Relaxed structures: Ag12Sn2BiSb

In Ag12Sn2BiSb, every Sb atom was replaced by P, As or Pb. Each began in the structure of Ag12Sn2BiSb, and the atoms and the lattice relaxed within its symmetry.

Ag12Sn2BiP (I4/mmm), relaxed in PBEsol (VASP):
{"group": "I4/mmm", "cell": {"a": 5.983, "c": 16.137}, "sites": [["Ag", "4c", 0, 0.5, 0], ["Ag", "4d", 0, 0.5, 0.25], ["Ag", "16m", 0.2394, 0.2394, 0.1245], ["Bi", "2b", 0, 0, 0.5], ["P", "2a", 0, 0, 0], ["Sn", "4e", 0, 0, 0.2577]]}

Ag12Sn2BiAs (I4/mmm), relaxed in PBEsol (VASP):
{"group": "I4/mmm", "cell": {"a": 5.982, "c": 16.309}, "sites": [["Ag", "4c", 0, 0.5, 0], ["Ag", "4d", 0, 0.5, 0.25], ["Ag", "16m", 0.2424, 0.2424, 0.126], ["As", "2a", 0, 0, 0], ["Bi", "2b", 0, 0, 0.5], ["Sn", "4e", 0, 0, 0.2555]]}

Ag12Sn2BiPb (I4/mmm), relaxed in PBEsol (VASP):
{"group": "I4/mmm", "cell": {"a": 6.028, "c": 16.531}, "sites": [["Ag", "4c", 0, 0.5, 0], ["Ag", "4d", 0, 0.5, 0.25], ["Ag", "16m", 0.2494, 0.2494, 0.1295], ["Bi", "2b", 0, 0, 0.5], ["Pb", "2a", 0, 0, 0], ["Sn", "4e", 0, 0, 0.2493]]}
